Relaxed structures: Pb5SSe4

A uniaxial stress strained Pb5SSe4 along [001]. Positive strain is tensile. Indices refer to the conventional cell of the ordered crystal (Immm). On the cubic axes of the simpler crystal in which S and Se aren't told apart, [001] is of the type <110>. The atoms and the rest of the lattice relaxed, so that the only stress is the imposed one.

Pb5SSe4 (Immm), +1.2% uniaxial strain along [001], relaxed in r2SCAN (VASP):
{"group": "Immm", "cell": {"a": 4.308, "b": 6.139, "c": 21.965}, "sites": [["Pb", "2c", 0, 0, 0.5], ["Pb", "4i", 0, 0, 0.0958], ["Pb", "4i", 0, 0, 0.2988], ["S", "2b", 0, 0.5, 0.5], ["Se", "4j", 0, 0.5, 0.0999], ["Se", "4j", 0, 0.5, 0.3019]]}

Pb5SSe4 (Immm), +1.2% uniaxial strain along [001], relaxed in PBE (VASP):
{"group": "Immm", "cell": {"a": 4.336, "b": 6.178, "c": 22.101}, "sites": [["Pb", "2c", 0, 0, 0.5], ["Pb", "4i", 0, 0, 0.0957], ["Pb", "4i", 0, 0, 0.2987], ["S", "2b", 0, 0.5, 0.5], ["Se", "4j", 0, 0.5, 0.0999], ["Se", "4j", 0, 0.5, 0.302]]}

Pb5SSe4 (Immm), +2.4% uniaxial strain along [001], relaxed in r2SCAN (VASP):
{"group": "Immm", "cell": {"a": 4.28, "b": 6.135, "c": 22.225}, "sites": [["Pb", "2c", 0, 0, 0.5], ["Pb", "4i", 0, 0, 0.0958], ["Pb", "4i", 0, 0, 0.2988], ["S", "2b", 0, 0.5, 0.5], ["Se", "4j", 0, 0.5, 0.0998], ["Se", "4j", 0, 0.5, 0.3018]]}

Pb5SSe4 (Immm), +2.4% uniaxial strain along [001], relaxed in PBE (VASP):
{"group": "Immm", "cell": {"a": 4.308, "b": 6.173, "c": 22.363}, "sites": [["Pb", "2c", 0, 0, 0.5], ["Pb", "4i", 0, 0, 0.0957], ["Pb", "4i", 0, 0, 0.2987], ["S", "2b", 0, 0.5, 0.5], ["Se", "4j", 0, 0.5, 0.0998], ["Se", "4j", 0, 0.5, 0.3019]]}

Pb5SSe4 (Immm), +3.6% uniaxial strain along [001], relaxed in r2SCAN (VASP):
{"group": "Immm", "cell": {"a": 4.252, "b": 6.13, "c": 22.485}, "sites": [["Pb", "2c", 0, 0, 0.5], ["Pb", "4i", 0, 0, 0.0958], ["Pb", "4i", 0, 0, 0.2988], ["S", "2b", 0, 0.5, 0.5], ["Se", "4j", 0, 0.5, 0.0997], ["Se", "4j", 0, 0.5, 0.3018]]}

Pb5SSe4 (Immm), +3.6% uniaxial strain along [001], relaxed in PBE (VASP):
{"group": "Immm", "cell": {"a": 4.28, "b": 6.168, "c": 22.625}, "sites": [["Pb", "2c", 0, 0, 0.5], ["Pb", "4i", 0, 0, 0.0957], ["Pb", "4i", 0, 0, 0.2987], ["S", "2b", 0, 0.5, 0.5], ["Se", "4j", 0, 0.5, 0.0997], ["Se", "4j", 0, 0.5, 0.3018]]}

Pb5SSe4 (Immm), +3.6% uniaxial strain along [001], other dimensions held, relaxed in r2SCAN (VASP):
{"group": "Immm", "cell": {"a": 4.338, "b": 6.143, "c": 22.485}, "sites": [["Pb", "2c", 0, 0, 0.5], ["Pb", "4i", 0, 0, 0.0958], ["Pb", "4i", 0, 0, 0.2988], ["S", "2b", 0, 0.5, 0.5], ["Se", "4j", 0, 0.5, 0.0996], ["Se", "4j", 0, 0.5, 0.3017]]}

Pb5SSe4 (Immm), +3.6% uniaxial strain along [001], other dimensions held, relaxed in PBE (VASP):
{"group": "Immm", "cell": {"a": 4.365, "b": 6.182, "c": 22.625}, "sites": [["Pb", "2c", 0, 0, 0.5], ["Pb", "4i", 0, 0, 0.0957], ["Pb", "4i", 0, 0, 0.2987], ["S", "2b", 0, 0.5, 0.5], ["Se", "4j", 0, 0.5, 0.0996], ["Se", "4j", 0, 0.5, 0.3017]]}
